Relaxed structures: Ag3Cd

Films of Ag3Cd with (0001) faces were cut to different thicknesses. Each has the bulk's composition, and bare surfaces. The in-plane lattice was held at the bulk's, and all atoms relaxed.

The (0001) surface of Ag3Cd (P63/mmc), 4.8 Å film, relaxed in PBEsol (Quantum ESPRESSO):
8
Lattice="5.7965 0 0 -2.8982 5.0199 0 0 0 15.3766" pbc="T T F"
Cd 0 3.347 6.414
Ag 1.449 0.837 6.518
Ag 4.347 0.837 6.518
Ag 2.898 3.346 6.518
Ag 0 1.674 8.858
Ag -1.449 4.183 8.858
Ag 1.449 4.183 8.858
Cd 2.898 1.673 8.963
